Relaxed structures: Sn3Si3C4Ge2

Hydrostatic pressure was applied to Sn3Si3C4Ge2. The atoms and the lattice relaxed at each pressure.

Sn3Si3C4Ge2 (P3m1), unstable to distortion according to a learned potential, relaxed in r2SCAN+rVV10:
{"group": "P3m1", "cell": {"a": 3.359, "c": 20.529}, "sites": [["C", "1b", "1/3", "2/3", 0.3451], ["C", "1b", "1/3", "2/3", 0.8796], ["C", "1c", "2/3", "1/3", 0.0279], ["C", "1c", "2/3", "1/3", 0.7601], ["Ge", "1a", 0, 0, 0.1768], ["Ge", "1a", 0, 0, 0.6097], ["Si", "1a", 0, 0, 0.7299], ["Si", "1c", "2/3", "1/3", 0.1173], ["Si", "1c", "2/3", "1/3", 0.851], ["Sn", "1a", 0, 0, 0.3075], ["Sn", "1b", "1/3", "2/3", 0.4553], ["Sn", "1b", "1/3", "2/3", 0.986]]}

Sn3Si3C4Ge2 (P3m1), unstable to distortion according to a learned potential, relaxed in rVV10:
{"group": "P3m1", "cell": {"a": 3.412, "c": 20.899}, "sites": [["C", "1b", "1/3", "2/3", 0.3453], ["C", "1b", "1/3", "2/3", 0.8791], ["C", "1c", "2/3", "1/3", 0.0275], ["C", "1c", "2/3", "1/3", 0.7608], ["Ge", "1a", 0, 0, 0.1758], ["Ge", "1a", 0, 0, 0.6104], ["Si", "1a", 0, 0, 0.7306], ["Si", "1c", "2/3", "1/3", 0.1159], ["Si", "1c", "2/3", "1/3", 0.8508], ["Sn", "1a", 0, 0, 0.3083], ["Sn", "1b", "1/3", "2/3", 0.4562], ["Sn", "1b", "1/3", "2/3", 0.9854]]}

Sn3Si3C4Ge2 (P3m1), at 1 GPa, relaxed in r2SCAN+rVV10:
{"group": "P3m1", "cell": {"a": 3.349, "c": 20.425}, "sites": [["C", "1b", "1/3", "2/3", 0.3462], ["C", "1b", "1/3", "2/3", 0.8791], ["C", "1c", "2/3", "1/3", 0.028], ["C", "1c", "2/3", "1/3", 0.7592], ["Ge", "1a", 0, 0, 0.1774], ["Ge", "1a", 0, 0, 0.6085], ["Si", "1a", 0, 0, 0.729], ["Si", "1c", "2/3", "1/3", 0.1176], ["Si", "1c", "2/3", "1/3", 0.8505], ["Sn", "1a", 0, 0, 0.3083], ["Sn", "1b", "1/3", "2/3", 0.4567], ["Sn", "1b", "1/3", "2/3", 0.9858]]}

Sn3Si3C4Ge2 (P3m1), at 1 GPa, relaxed in rVV10:
{"group": "P3m1", "cell": {"a": 3.399, "c": 20.78}, "sites": [["C", "1b", "1/3", "2/3", 0.3465], ["C", "1b", "1/3", "2/3", 0.8786], ["C", "1c", "2/3", "1/3", 0.0275], ["C", "1c", "2/3", "1/3", 0.7598], ["Ge", "1a", 0, 0, 0.1766], ["Ge", "1a", 0, 0, 0.6091], ["Si", "1a", 0, 0, 0.7295], ["Si", "1c", "2/3", "1/3", 0.1163], ["Si", "1c", "2/3", "1/3", 0.8502], ["Sn", "1a", 0, 0, 0.3091], ["Sn", "1b", "1/3", "2/3", 0.4577], ["Sn", "1b", "1/3", "2/3", 0.9852]]}

Sn3Si3C4Ge2 (P3m1), at 2 GPa, relaxed in r2SCAN+rVV10:
{"group": "P3m1", "cell": {"a": 3.338, "c": 20.338}, "sites": [["C", "1b", "1/3", "2/3", 0.3471], ["C", "1b", "1/3", "2/3", 0.8787], ["C", "1c", "2/3", "1/3", 0.028], ["C", "1c", "2/3", "1/3", 0.7584], ["Ge", "1a", 0, 0, 0.178], ["Ge", "1a", 0, 0, 0.6076], ["Si", "1a", 0, 0, 0.7282], ["Si", "1c", "2/3", "1/3", 0.1179], ["Si", "1c", "2/3", "1/3", 0.85], ["Sn", "1a", 0, 0, 0.3089], ["Sn", "1b", "1/3", "2/3", 0.4578], ["Sn", "1b", "1/3", "2/3", 0.9856]]}

Sn3Si3C4Ge2 (P3m1), at 2 GPa, relaxed in rVV10:
{"group": "P3m1", "cell": {"a": 3.387, "c": 20.679}, "sites": [["C", "1b", "1/3", "2/3", 0.3474], ["C", "1b", "1/3", "2/3", 0.8781], ["C", "1c", "2/3", "1/3", 0.0276], ["C", "1c", "2/3", "1/3", 0.759], ["Ge", "1a", 0, 0, 0.1772], ["Ge", "1a", 0, 0, 0.6081], ["Si", "1a", 0, 0, 0.7287], ["Si", "1c", "2/3", "1/3", 0.1167], ["Si", "1c", "2/3", "1/3", 0.8497], ["Sn", "1a", 0, 0, 0.3097], ["Sn", "1b", "1/3", "2/3", 0.4588], ["Sn", "1b", "1/3", "2/3", 0.9851]]}

Sn3Si3C4Ge2 (P3m1), at 3 GPa, relaxed in r2SCAN+rVV10:
{"group": "P3m1", "cell": {"a": 3.328, "c": 20.259}, "sites": [["C", "1b", "1/3", "2/3", 0.3479], ["C", "1b", "1/3", "2/3", 0.8783], ["C", "1c", "2/3", "1/3", 0.0281], ["C", "1c", "2/3", "1/3", 0.7577], ["Ge", "1a", 0, 0, 0.1785], ["Ge", "1a", 0, 0, 0.6067], ["Si", "1a", 0, 0, 0.7275], ["Si", "1c", "2/3", "1/3", 0.1181], ["Si", "1c", "2/3", "1/3", 0.8496], ["Sn", "1a", 0, 0, 0.3095], ["Sn", "1b", "1/3", "2/3", 0.4588], ["Sn", "1b", "1/3", "2/3", 0.9854]]}

Sn3Si3C4Ge2 (P3m1), at 3 GPa, relaxed in rVV10:
{"group": "P3m1", "cell": {"a": 3.376, "c": 20.588}, "sites": [["C", "1b", "1/3", "2/3", 0.3483], ["C", "1b", "1/3", "2/3", 0.8777], ["C", "1c", "2/3", "1/3", 0.0276], ["C", "1c", "2/3", "1/3", 0.7583], ["Ge", "1a", 0, 0, 0.1778], ["Ge", "1a", 0, 0, 0.6072], ["Si", "1a", 0, 0, 0.728], ["Si", "1c", "2/3", "1/3", 0.1169], ["Si", "1c", "2/3", "1/3", 0.8493], ["Sn", "1a", 0, 0, 0.3103], ["Sn", "1b", "1/3", "2/3", 0.4599], ["Sn", "1b", "1/3", "2/3", 0.9849]]}

Sn3Si3C4Ge2 (P3m1), at 4 GPa, relaxed in r2SCAN+rVV10:
{"group": "P3m1", "cell": {"a": 3.319, "c": 20.183}, "sites": [["C", "1b", "1/3", "2/3", 0.3487], ["C", "1b", "1/3", "2/3", 0.8779], ["C", "1c", "2/3", "1/3", 0.0281], ["C", "1c", "2/3", "1/3", 0.7571], ["Ge", "1a", 0, 0, 0.179], ["Ge", "1a", 0, 0, 0.606], ["Si", "1a", 0, 0, 0.7269], ["Si", "1c", "2/3", "1/3", 0.1183], ["Si", "1c", "2/3", "1/3", 0.8492], ["Sn", "1a", 0, 0, 0.31], ["Sn", "1b", "1/3", "2/3", 0.4598], ["Sn", "1b", "1/3", "2/3", 0.9853]]}

Sn3Si3C4Ge2 (P3m1), at 4 GPa, relaxed in rVV10:
{"group": "P3m1", "cell": {"a": 3.365, "c": 20.502}, "sites": [["C", "1b", "1/3", "2/3", 0.3491], ["C", "1b", "1/3", "2/3", 0.8773], ["C", "1c", "2/3", "1/3", 0.0277], ["C", "1c", "2/3", "1/3", 0.7576], ["Ge", "1a", 0, 0, 0.1784], ["Ge", "1a", 0, 0, 0.6064], ["Si", "1a", 0, 0, 0.7273], ["Si", "1c", "2/3", "1/3", 0.1172], ["Si", "1c", "2/3", "1/3", 0.8488], ["Sn", "1a", 0, 0, 0.3108], ["Sn", "1b", "1/3", "2/3", 0.4609], ["Sn", "1b", "1/3", "2/3", 0.9847]]}
